Relaxed structures: Mg2HgZnO4

Shear strain was applied to Mg2HgZnO4 between [110] and [001]. The strain is the decrease of the right angle between them, in hundredths of a radian. Indices refer to the conventional cell of the ordered crystal (P4mm). Only the atoms relaxed in the strained cells.

Mg2HgZnO4 (P4mm), relaxed in PBE (VASP):
{"group": "P4mm", "cell": {"a": 2.989, "c": 10.596}, "sites": [["Hg", "1b", 0.5, 0.5, 0.7848], ["Mg", "1a", 0, 0, 0.0443], ["Mg", "1a", 0, 0, 0.4981], ["O", "1a", 0, 0, 0.2339], ["O", "1a", 0, 0, 0.6895], ["O", "1b", 0.5, 0.5, 0.0105], ["O", "1b", 0.5, 0.5, 0.4637], ["Zn", "1b", 0.5, 0.5, 0.2751]]}

Mg2HgZnO4 (P4mm), +1.2% shear strain between [110] and [001], relaxed in PBE (VASP):
{"group": "Cm", "cell": {"a": 4.227, "b": 4.227, "c": 10.596, "beta": 90.69}, "sites": [["Hg", "2a", 0.0043, 0.5, 0.7848], ["Mg", "2a", 0.0028, 0, 0.4981], ["Mg", "2a", 0.4962, 0.5, 0.0443], ["O", "2a", 0.0017, 0, 0.6895], ["O", "2a", 0.0019, 0.5, 0.4637], ["O", "2a", 0.4955, 0, 0.0104], ["O", "2a", 0.4984, 0.5, 0.2339], ["Zn", "2a", 0.4993, 0, 0.2751]]}

Mg2HgZnO4 (P4mm), +2.4% shear strain between [110] and [001], relaxed in PBE (VASP):
{"group": "Cm", "cell": {"a": 4.228, "b": 4.227, "c": 10.597, "beta": 91.38}, "sites": [["Hg", "2a", 0.0083, 0.5, 0.7848], ["Mg", "2a", 0.0056, 0, 0.4982], ["Mg", "2a", 0.4925, 0.5, 0.0443], ["O", "2a", 0.0031, 0, 0.6896], ["O", "2a", 0.0038, 0.5, 0.4637], ["O", "2a", 0.491, 0, 0.0104], ["O", "2a", 0.4969, 0.5, 0.2339], ["Zn", "2a", 0.4988, 0, 0.2751]]}

Mg2HgZnO4 (P4mm), +3.6% shear strain between [110] and [001], relaxed in PBE (VASP):
{"group": "Cm", "cell": {"a": 4.228, "b": 4.227, "c": 10.598, "beta": 92.06}, "sites": [["Hg", "2a", 0.4879, 0, 0.2151], ["Mg", "2a", 0.011, 0, 0.9558], ["Mg", "2a", 0.4917, 0.5, 0.5018], ["O", "2a", 0.0046, 0, 0.7661], ["O", "2a", 0.0131, 0.5, 0.9898], ["O", "2a", 0.4944, 0, 0.5362], ["O", "2a", 0.4956, 0.5, 0.3104], ["Zn", "2a", 0.0017, 0.5, 0.7249]]}
